Relaxed structures: MoBr3

Biaxial strain was applied to MoBr3 in the (10-10) plane. Positive strain is tensile. The atoms and the rest of the lattice relaxed, so that the only stress is the imposed one.

MoBr3 (P63/mcm), spin-polarized, unstable to distortion according to a learned potential, relaxed in PBE+D3(BJ) (VASP):
{"group": "P6_3/mcm", "cell": {"a": 6.585, "c": 5.962}, "sites": [["Br", "6g", 0, 0.3203, 0.25], ["Mo", "2b", 0, 0, 0]]}

MoBr3 (P63/mcm), -0.8% biaxial strain in the (10-10) plane, spin-polarized, relaxed in PBE+D3(BJ) (VASP):
{"group": "Cmcm", "cell": {"a": 11.45, "b": 6.532, "c": 5.915}, "sites": [["Br", "4c", 0, 0.3235, 0.75], ["Br", "8g", 0.1602, 0.1614, 0.25], ["Mo", "4a", 0, 0, 0]]}

MoBr3 (P63/mcm), +0.8% biaxial strain in the (10-10) plane, spin-polarized, relaxed in PBE+D3(BJ) (VASP):
{"group": "Cmcm", "cell": {"a": 11.362, "b": 6.638, "c": 6.01}, "sites": [["Br", "4c", 0, 0.3171, 0.25], ["Br", "8g", 0.1602, 0.1589, 0.75], ["Mo", "4a", 0, 0, 0]]}

MoBr3 (P63/mcm), +1.6% biaxial strain in the (10-10) plane, spin-polarized, relaxed in PBE+D3(BJ) (VASP):
{"group": "Cmcm", "cell": {"a": 11.321, "b": 6.69, "c": 6.058}, "sites": [["Br", "4c", 0, 0.3139, 0.25], ["Br", "8g", 0.1602, 0.1575, 0.75], ["Mo", "4a", 0, 0, 0]]}

MoBr3 (P63/mcm), +1.6% biaxial strain in the (10-10) plane, other dimensions held, spin-polarized, relaxed in PBE+D3(BJ) (VASP):
{"group": "Cmcm", "cell": {"a": 11.406, "b": 6.69, "c": 6.058}, "sites": [["Br", "4c", 0, 0.314, 0.25], ["Br", "8g", 0.1592, 0.1573, 0.75], ["Mo", "4a", 0, 0, 0]]}
